Relaxed structures from a DFT study of Si on S's site in CdS (P63mc)

They can include metastable forms and reference structures, such as a clean host or a free molecule. Learned potentials proposed many of the starting structures, and made any amorphous part.

A periodic cell (24 Cd, 23 S and 1 Si atoms, charge +2, net moment 2 μB), relaxed in DD-RSH-CAM:
48
Lattice="8.2872 0 -6.7361 -4.1436 7.1769 -6.7361 4.1436 7.1769 6.7361" pbc="T T T"
Cd 2.154 8.314 -9.937
Si 4.755 9.238 -9.545
S 5.865 8.542 -7.792
S 4.062 4.783 -7.587
S 2.016 8.374 -7.435
Cd 6.087 5.995 -6.811
Cd 8.14 9.636 -6.839
Cd 4.101 2.432 -6.652
Cd 2.016 5.962 -6.685
Cd 3.913 9.693 -6.445
S -2.058 5.743 -4.342
S 6.326 5.951 -4.272
Cd -1.64 8.125 -4.271
S 8.225 9.543 -4.306
S 0.229 9.666 -4.297
S 2.128 5.986 -4.169
S 6.244 13.196 -4.18
S 4.301 2.397 -4.117
S 4.227 9.553 -4.023
Cd 10.282 8.344 -3.484
Cd 0.083 4.747 -3.449
Cd 4.236 4.828 -3.394
Cd 8.24 11.893 -3.378
Cd 2.22 1.2 -3.3
Cd 2.155 8.343 -3.28
Cd 6.293 8.292 -3.274
Cd 4.199 11.975 -3.32
Cd 8.338 4.813 -3.193
S -0.086 4.874 -0.899
S 4.114 4.928 -0.863
S 10.229 8.379 -0.911
S -0.155 12 -0.89
S 1.95 8.414 -0.771
S 6.179 8.431 -0.755
S 4.133 11.928 -0.797
S 2.068 1.205 -0.664
Cd -0.089 2.416 -0.712
S 8.182 4.838 -0.68
Cd 1.994 13.02 -0.16
Cd 4.164 2.575 -0.108
Cd 1.998 6.003 -0.028
Cd 10.285 6.042 0.043
Cd 6.135 6.089 0.124
Cd 4.066 9.554 0.072
S 2.032 5.933 2.497
S 6.255 5.997 2.644
S 4.202 9.478 2.646
Cd 4.122 4.852 3.339

A periodic cell (24 Cd, 23 S and 1 Si atoms, charge +1, net moment 3 μB), relaxed in DD-RSH-CAM:
48
Lattice="8.2872 0 -6.7361 -4.1436 7.1769 -6.7361 4.1436 7.1769 6.7361" pbc="T T T"
Cd 1.898 8.269 -10.037
S 4.132 4.774 -7.571
S 2.071 8.358 -7.545
S 6.211 8.372 -7.549
Cd 2.065 5.951 -6.729
Cd 6.188 5.966 -6.748
Cd 4.138 9.563 -6.728
Cd 6.22 13.141 -6.746
S 4.132 2.412 -4.216
Si 8.293 2.392 -4.213
S -2.074 5.956 -4.215
S 2.072 5.988 -4.2
S 6.193 5.996 -4.217
S 0.03 9.592 -4.214
S 4.146 9.575 -4.207
S 8.284 9.566 -4.203
S 6.222 13.133 -4.214
Cd 0.018 4.774 -3.395
Cd 4.134 4.796 -3.362
Cd 2.095 8.372 -3.368
Cd 6.209 8.394 -3.367
Cd 8.289 11.945 -3.361
Cd 0.025 11.974 -3.356
Cd 4.138 11.95 -3.364
Cd 8.296 5.012 -3.304
Cd -1.875 8.27 -3.301
S 10.326 8.351 -0.851
S 2.096 1.172 -0.844
S -0.009 4.807 -0.845
S 4.139 4.778 -0.837
S 8.276 4.778 -0.817
S 2.063 8.375 -0.84
S 6.205 8.36 -0.839
S 4.144 11.949 -0.835
S -0.006 11.954 -0.832
Cd -0.005 2.382 -0.247
Cd 4.144 2.401 -0.01
Cd 2.077 5.988 -0.03
Cd 6.192 5.981 0.003
Cd 0.008 9.571 0.004
Cd 4.139 9.557 -0.012
Cd 8.262 9.562 -0.019
Cd 2.073 13.129 -0.019
S 2.108 5.989 2.511
S 6.229 5.98 2.532
S 4.152 9.565 2.53
Cd 2.072 8.388 3.337
Cd 6.213 8.363 3.345

A periodic cell (24 Cd and 24 S atoms), relaxed in DD-RSH-CAM:
48
Lattice="8.2872 0 -6.7361 -4.1436 7.1769 -6.7361 4.1436 7.1769 6.7361" pbc="T T T"
Cd 4.128 4.798 -10.105
Cd 6.209 8.379 -10.109
S 4.125 4.789 -7.565
S 2.052 8.382 -7.571
S 6.201 8.374 -7.569
Cd 8.252 2.397 -6.727
Cd 2.055 5.989 -6.743
Cd 6.199 5.983 -6.735
Cd 4.127 9.565 -6.746
Cd 8.27 9.571 -6.738
S 4.121 2.407 -4.184
S 8.281 2.412 -4.188
S -2.082 5.987 -4.197
S 2.057 5.994 -4.201
S 6.199 5.993 -4.195
S -0.012 9.582 -4.197
S 4.13 9.578 -4.203
S 8.274 9.581 -4.201
S 6.194 13.153 -4.195
Cd 2.058 1.2 -3.358
Cd 6.188 1.208 -3.373
Cd -0.009 4.794 -3.367
Cd 4.127 4.802 -3.357
Cd 8.271 4.804 -3.357
Cd 2.059 8.385 -3.37
Cd 6.2 8.388 -3.371
Cd 4.124 11.965 -3.364
Cd 10.34 8.391 -3.35
S 2.05 1.197 -0.818
S -0.017 4.788 -0.826
S 4.122 4.794 -0.819
S 8.266 4.787 -0.822
S 2.052 8.376 -0.829
S 6.192 8.38 -0.829
S 10.33 8.375 -0.816
S -0.019 11.965 -0.829
S 4.127 11.957 -0.826
Cd 4.122 2.399 -0.005
Cd 2.047 5.988 0.01
Cd 6.199 5.99 0.005
Cd 10.343 5.979 0
Cd 4.121 9.565 0.013
Cd 8.257 9.578 0.009
Cd 2.057 13.156 0.001
S 2.054 5.998 2.547
S 6.199 5.991 2.544
S 4.128 9.577 2.548
Cd 4.124 4.796 3.366

A periodic cell (24 Cd, 23 S and 1 Si atoms, charge +4), relaxed in HSE06:
48
Lattice="8.2872 0 -6.7361 -4.1436 7.1769 -6.7361 4.1436 7.1769 6.7361" pbc="T T T"
Cd 4.15 5 -10.123
Cd 0.66 7.667 -9.129
S 4.185 4.86 -7.607
S 6.257 8.361 -7.467
S 2.045 8.351 -7.258
Cd -1.985 6.037 -6.81
Cd 4.182 9.552 -6.778
Cd 6.221 13.029 -6.821
Cd 6.26 5.939 -6.712
Cd 8.291 9.63 -6.691
Cd 2.215 5.953 -6.495
Cd 0.037 9.683 -6.475
Si 6.663 1.461 -4.78
S 4.512 2.263 -4.331
S -2.059 6.085 -4.29
S 6.246 5.985 -4.204
S 4.186 9.55 -4.238
S 6.226 13.571 -4.22
S 8.241 9.723 -4.123
S 2.222 5.946 -4.021
S 0.047 9.65 -4.014
Cd 0.014 4.984 -3.377
Cd 6.222 8.373 -3.36
Cd 4.123 11.846 -3.414
Cd 4.299 4.669 -3.311
Cd 8.364 5.183 -3.308
Cd 2.149 8.38 -3.29
Cd 0.095 12.056 -3.271
Cd -1.746 8.228 -3.147
S 2.419 1.166 -1.134
Cd 0.261 2.398 -0.975
S 8.313 4.748 -0.88
S 4.289 12.111 -0.901
S 4.189 4.743 -0.82
S 0.064 4.833 -0.841
S 6.223 8.365 -0.812
S 0.073 12.016 -0.766
S 2.111 8.455 -0.728
S 10.541 8.423 -0.315
Cd 8.268 9.643 -0.316
Cd 6.237 5.948 -0.068
Cd 2.168 6.013 -0.097
Cd 4.196 9.7 -0.087
S 2.19 6 2.487
S 6.297 5.954 2.463
S 4.192 9.712 2.559
Cd 2.052 8.45 2.736
Cd 6.231 8.374 2.929

A periodic cell (24 Cd, 23 S and 1 Si atoms, charge +1, net moment 1 μB), relaxed in HSE06:
48
Lattice="8.2872 0 -6.7361 -4.1436 7.1769 -6.7361 4.1436 7.1769 6.7361" pbc="T T T"
Si 4.054 8.723 -11.167
S 2.77 6.901 -11.035
Cd 4.264 4.913 -10.124
S 4.131 4.834 -7.614
S 6.215 8.337 -7.579
S 2.04 8.464 -7.38
Cd 4.14 2.44 -6.782
Cd 2.075 6.012 -6.786
Cd 8.263 9.582 -6.77
Cd 6.218 5.949 -6.709
Cd -2.036 5.964 -6.739
Cd 4.201 9.584 -6.686
S 3.991 2.531 -4.251
S 1.989 5.995 -4.251
S -1.871 5.867 -4.236
S 6.223 5.953 -4.173
S 4.182 9.497 -4.161
S 8.221 9.697 -4.234
S 0.026 9.636 -4.137
Cd 10.203 8.277 -3.509
Cd 4.061 4.922 -3.387
Cd -1.873 8.223 -3.363
Cd 8.035 4.348 -3.317
Cd 0.09 4.594 -3.334
Cd 2.056 8.332 -3.349
Cd 6.294 8.345 -3.325
Cd 3.682 11.706 -3.234
Cd 6.047 1.964 -3.015
S 10.306 8.447 -0.981
S 2.179 1.138 -0.912
S 0.001 4.733 -0.814
S 4.119 4.803 -0.842
S 8.396 4.79 -0.773
S 2.049 8.346 -0.812
S 6.236 8.345 -0.808
S 4.173 11.918 -0.837
S 0.006 11.995 -0.818
Cd 0.058 2.303 -0.229
Cd 6.246 5.928 -0.071
Cd 10.431 6.134 -0.042
Cd 4.146 9.512 -0.002
Cd 4.073 2.46 0.09
Cd 2.046 5.959 0.053
S 6.12 5.951 2.482
S 4.085 9.419 2.52
S 1.801 5.799 2.579
Cd 6.217 8.324 3.311
Cd 3.982 4.862 3.386

A periodic cell (24 Cd, 23 S and 1 Si atoms, charge +4), relaxed in DD-RSH-CAM:
48
Lattice="8.2872 0 -6.7361 -4.1436 7.1769 -6.7361 4.1436 7.1769 6.7361" pbc="T T T"
Cd 4.141 5.004 -10.126
Cd 0.632 7.638 -9.118
S 4.187 4.858 -7.608
S 6.255 8.359 -7.467
S 2.049 8.353 -7.273
Cd -1.984 6.036 -6.813
Cd 4.179 9.551 -6.778
Cd 6.218 13.034 -6.812
Cd 6.259 5.939 -6.709
Cd 8.284 9.635 -6.694
Cd 2.226 5.962 -6.488
Cd 0.046 9.679 -6.469
Si 6.673 1.462 -4.761
S 4.523 2.25 -4.328
S -2.066 6.09 -4.294
S 6.246 5.982 -4.199
S 4.185 9.537 -4.236
S 6.222 13.578 -4.216
S 8.237 9.727 -4.124
S 2.226 5.941 -4.013
S 0.038 9.649 -4.006
Cd 0.007 4.995 -3.375
Cd 6.225 8.369 -3.353
Cd 4.136 11.839 -3.431
Cd 4.303 4.653 -3.312
Cd 8.363 5.151 -3.32
Cd 2.143 8.377 -3.286
Cd 0.096 12.06 -3.271
Cd -1.778 8.241 -3.154
S 2.419 1.166 -1.146
Cd 0.259 2.401 -1.004
S 8.317 4.747 -0.883
S 4.299 12.13 -0.916
S 4.192 4.738 -0.818
S 0.065 4.835 -0.839
S 6.227 8.369 -0.799
S 0.071 12.022 -0.765
S 2.115 8.464 -0.717
S 10.555 8.426 -0.292
Cd 8.28 9.643 -0.302
Cd 6.24 5.945 -0.07
Cd 2.173 6.015 -0.103
Cd 4.201 9.716 -0.089
S 2.187 5.994 2.483
S 6.304 5.957 2.466
S 4.185 9.721 2.562
Cd 2.046 8.446 2.725
Cd 6.23 8.384 2.904

A periodic cell (24 Cd, 23 S and 1 Si atoms, charge +4), relaxed in r2SCAN+rVV10:
48
Lattice="8.2872 0 -6.7361 -4.1436 7.1769 -6.7361 4.1436 7.1769 6.7361" pbc="T T T"
Cd 4.138 5.009 -10.129
Cd 0.647 7.658 -9.131
S 4.18 4.865 -7.613
S 6.259 8.358 -7.462
S 2.053 8.355 -7.263
Cd -1.976 6.037 -6.816
Cd 4.186 9.553 -6.778
Cd 6.214 13.02 -6.82
Cd 6.254 5.938 -6.712
Cd 8.29 9.629 -6.679
Cd 2.217 5.954 -6.485
Cd 0.032 9.678 -6.469
Si 6.684 1.47 -4.794
S 4.524 2.262 -4.345
S -2.067 6.084 -4.3
S 6.24 5.984 -4.205
S 4.185 9.545 -4.239
S 6.227 13.58 -4.225
S 8.233 9.73 -4.108
S 2.228 5.941 -4.009
S 0.044 9.656 -4.004
Cd 0.006 4.998 -3.367
Cd 6.221 8.368 -3.352
Cd 4.145 11.847 -3.417
Cd 4.301 4.652 -3.315
Cd 8.364 5.16 -3.321
Cd 2.145 8.378 -3.288
Cd 0.107 12.064 -3.262
Cd -1.771 8.237 -3.153
S 2.419 1.169 -1.138
Cd 0.261 2.399 -0.988
S 8.304 4.742 -0.883
S 4.302 12.108 -0.901
S 4.186 4.735 -0.824
S 0.062 4.84 -0.826
S 6.215 8.359 -0.803
S 0.078 12.014 -0.756
S 2.109 8.46 -0.728
S 10.541 8.418 -0.337
Cd 8.265 9.643 -0.325
Cd 6.232 5.942 -0.068
Cd 2.172 6.018 -0.099
Cd 4.194 9.705 -0.08
S 2.2 5.992 2.486
S 6.309 5.953 2.463
S 4.189 9.726 2.562
Cd 2.048 8.448 2.753
Cd 6.237 8.385 2.918

A periodic cell (24 Cd, 23 S and 1 Si atoms, charge +1, net moment 1 μB), relaxed in DD-RSH-CAM:
48
Lattice="8.2872 0 -6.7361 -4.1436 7.1769 -6.7361 4.1436 7.1769 6.7361" pbc="T T T"
Si 4.043 8.716 -11.167
S 2.757 6.903 -11.027
Cd 4.257 4.917 -10.124
S 4.132 4.836 -7.612
S 6.216 8.336 -7.576
S 2.037 8.463 -7.364
Cd 4.143 2.441 -6.786
Cd 2.074 6.009 -6.783
Cd 8.264 9.585 -6.772
Cd 6.221 5.947 -6.704
Cd -2.034 5.965 -6.739
Cd 4.202 9.583 -6.685
S 3.985 2.535 -4.257
S -1.873 5.862 -4.235
S 6.227 5.948 -4.167
S 1.984 5.998 -4.248
S 4.187 9.499 -4.16
S 8.217 9.701 -4.235
S 0.026 9.642 -4.131
Cd 10.197 8.278 -3.515
Cd 4.058 4.924 -3.39
Cd -1.862 8.214 -3.357
Cd 2.059 8.338 -3.351
Cd 8.046 4.349 -3.319
Cd 0.09 4.591 -3.333
Cd 6.294 8.343 -3.325
Cd 3.701 11.717 -3.243
Cd 6.025 1.951 -3
S 10.306 8.444 -0.987
S 2.187 1.136 -0.92
S 0.002 4.733 -0.812
S 4.12 4.801 -0.845
S 8.401 4.789 -0.775
S 2.05 8.348 -0.812
S 6.237 8.345 -0.807
S 4.175 11.92 -0.839
S 0.004 12 -0.814
Cd 0.062 2.297 -0.247
Cd 6.247 5.926 -0.075
Cd 2.048 5.959 0.049
Cd 10.427 6.135 -0.036
Cd 4.147 9.515 -0.004
Cd 4.069 2.463 0.098
S 6.123 5.949 2.477
S 4.082 9.417 2.52
S 1.801 5.799 2.576
Cd 6.216 8.321 3.302
Cd 3.985 4.871 3.39

A periodic cell (24 Cd, 23 S and 1 Si atoms, charge +3, atomic moments summing to 0.5 μB), relaxed in r2SCAN+rVV10:
48
Lattice="8.2872 0 -6.7361 -4.1436 7.1769 -6.7361 4.1436 7.1769 6.7361" pbc="T T T"
Si 4.314 7.615 -11.335
S 4.145 4.811 -7.519
S 6.277 8.344 -7.42
S 2.032 8.378 -7.418
Cd 4.173 9.524 -6.76
Cd 6.258 5.909 -6.715
Cd 2.083 5.96 -6.67
S -2.286 6.18 -4.374
S 4.098 2.529 -4.304
S 6.662 13.529 -4.295
S 1.938 6.043 -4.157
S 6.157 5.988 -4.191
S 8.267 9.531 -4.224
S 4.136 9.597 -4.237
S -0.023 9.695 -4.184
Cd 2.038 8.443 -3.379
Cd 6.18 8.383 -3.372
Cd 3.959 11.889 -3.365
Cd 4.048 4.884 -3.339
Cd 8.294 5.296 -3.197
Cd 8.372 11.768 -3.235
Cd 0.167 4.636 -3.133
Cd -1.9 8.54 -3.109
Cd 5.636 1.162 -3.04
S 2.175 1.21 -1.006
S 2.048 8.355 -0.864
S 6.212 8.357 -0.861
S 10.324 8.381 -0.937
S 4.235 11.951 -0.905
S 4.114 4.801 -0.837
S 8.296 4.753 -0.786
S 0.034 12.001 -0.835
S -0.002 4.576 -0.649
Cd 10.361 6.01 -0.157
Cd 2.171 13.179 -0.246
Cd 6.182 5.975 -0.057
Cd 4.133 9.543 -0.118
Cd 8.281 9.549 -0.103
Cd 0.049 2.093 0.02
Cd 4.076 2.454 0.04
Cd 2.04 5.977 -0.039
Cd 0.077 9.638 0
S 4.058 9.655 2.418
S 2.128 5.964 2.497
S 6.278 6.098 2.47
Cd 6.139 8.513 3.209
Cd 2.089 8.365 3.282
Cd 4.237 4.902 3.384

A periodic cell (24 Cd, 23 S and 1 Si atoms, charge +3, atomic moments summing to 0.5 μB), relaxed in r2SCAN+rVV10:
48
Lattice="8.2872 0 -6.7361 -4.1436 7.1769 -6.7361 4.1436 7.1769 6.7361" pbc="T T T"
Cd 1.826 7.943 -9.818
S 4.149 4.732 -7.578
S 6.168 8.464 -7.606
S 2.02 8.333 -7.436
Cd 6.189 6.053 -6.963
Cd -2.066 6.005 -6.763
Cd 8.04 2.602 -6.712
Cd 2.087 5.878 -6.73
Cd 4.088 9.572 -6.714
Cd 6.312 13.163 -6.747
Si 6.686 3.527 -4.568
S 6.279 5.719 -4.357
S 4.697 2.616 -4.305
S 8.342 9.469 -4.271
S -2.102 5.954 -4.233
S 2.037 5.988 -4.223
S 4.178 9.465 -4.207
S 0.063 9.646 -4.223
S 6.293 13.022 -4.23
Cd -0.02 4.741 -3.451
Cd 2.074 8.365 -3.366
Cd 6.286 8.435 -3.354
Cd 4.194 11.846 -3.379
Cd 8.352 11.825 -3.36
Cd 0.143 12.013 -3.354
Cd -1.634 8.161 -3.272
Cd 4.022 4.966 -3.217
Cd 8.543 4.851 -3.083
S 0.015 4.9 -0.945
S 6.193 8.343 -0.863
S 10.378 8.311 -0.943
S 2.061 8.376 -0.858
S 0.045 11.959 -0.852
S 4.13 11.997 -0.863
S 4.175 4.795 -0.766
S 8.299 4.806 -0.659
S 1.891 1.312 -0.605
Cd 8.306 9.483 -0.17
Cd 0.012 9.584 -0.052
Cd 4.121 9.598 -0.107
Cd 4.08 2.401 -0.007
Cd 2.074 6.01 -0.041
Cd 6.205 6.014 0.078
S 4.194 9.557 2.437
S 2.152 5.886 2.492
S 6.36 6.075 2.599
Cd 2.144 8.304 3.256
Cd 5.866 8.251 3.69
